Relaxed structures: MgZnCl4

The amount of Cu in a sheet of MgZnCl4 was varied, by putting it in place of one Zn atom in cells of 36 and 24 atoms. In each cell the atoms and the in-plane lattice relaxed.

A sheet of MgZnCl4, relaxed in PBE (GPAW):
6
Lattice="6.2756 0 0 0 3.6265 0 0 0 15.7596" pbc="T T F"
Cl 4.16 0 6.507
Cl 1.063 1.813 6.5
Mg 0 0 7.88
Zn 3.138 1.813 7.88
Cl 2.115 0 9.252
Cl 5.213 1.813 9.26

Cu substituting for Zn in a sheet of MgZnCl4, 16.7% Cu, spin-polarized, relaxed in PBE (GPAW):
36
Lattice="12.4828 0 0 -6.2414 10.9289 0 0 0 15.7596" pbc="T T F"
Cl 10.418 0.018 6.534
Cl 7.29 1.821 6.467
Cl -2.065 3.625 6.534
Cl 4.135 3.702 6.464
Cl 1.039 5.457 6.514
Cl 7.321 5.481 6.471
Cl -2.101 7.274 6.508
Cl 4.141 7.298 6.508
Cl -5.202 9.115 6.514
Cl 1.08 9.091 6.471
Cl -2.106 10.869 6.464
Cl 1.187 1.821 6.609
Mg 6.225 3.667 7.799
Mg -0.017 10.905 7.799
Cu 3.121 1.821 7.88
Zn 9.362 1.821 7.88
Zn -3.121 5.471 7.88
Zn 3.121 5.453 7.88
Mg 0 7.286 7.88
Mg 6.241 7.286 7.88
Zn -3.121 9.119 7.88
Zn 3.121 9.101 7.88
Mg 0.017 3.667 7.961
Mg -6.225 10.905 7.961
Cl 8.306 0.018 9.225
Cl 5.055 1.821 9.15
Cl 8.306 3.625 9.225
Cl 5.202 5.457 9.246
Cl -1.039 9.115 9.246
Cl 11.434 1.821 9.292
Cl 2.106 3.702 9.296
Cl -1.08 5.481 9.288
Cl -4.141 7.274 9.251
Cl 2.101 7.298 9.251
Cl 5.162 9.091 9.288
Cl -4.135 10.869 9.296

Cu substituting for Zn in a sheet of MgZnCl4, 25% Cu, spin-polarized, relaxed in PBE (GPAW):
24
Lattice="-6.3323 7.387 0 -6.1508 -7.2324 0 0 0 15.7596" pbc="T T F"
Cl -8.289 -0.082 6.364
Cl -8.249 -3.654 6.509
Cl -5.133 -1.782 6.537
Cl -5.229 1.908 6.488
Cl -5.298 5.56 6.489
Cl -5.042 -5.386 6.599
Cl -2.115 -0.029 6.578
Cl -8.467 3.669 6.601
Zn -9.303 -1.736 7.74
Mg -6.288 0.056 7.797
Mg -0.008 0.007 7.919
Cu -9.399 1.948 7.895
Zn -3.158 1.871 7.895
Mg -6.308 3.735 7.87
Mg -6.179 -3.546 7.992
Zn -3.163 -1.754 8.05
Cl -10.332 0.228 9.188
Cl -7.425 1.896 9.191
Cl -4.2 3.771 9.212
Cl -7.238 -5.398 9.301
Cl -7.333 -1.708 9.252
Cl -4.217 0.164 9.28
Cl -7.35 5.569 9.3
Cl -4.178 -3.408 9.425
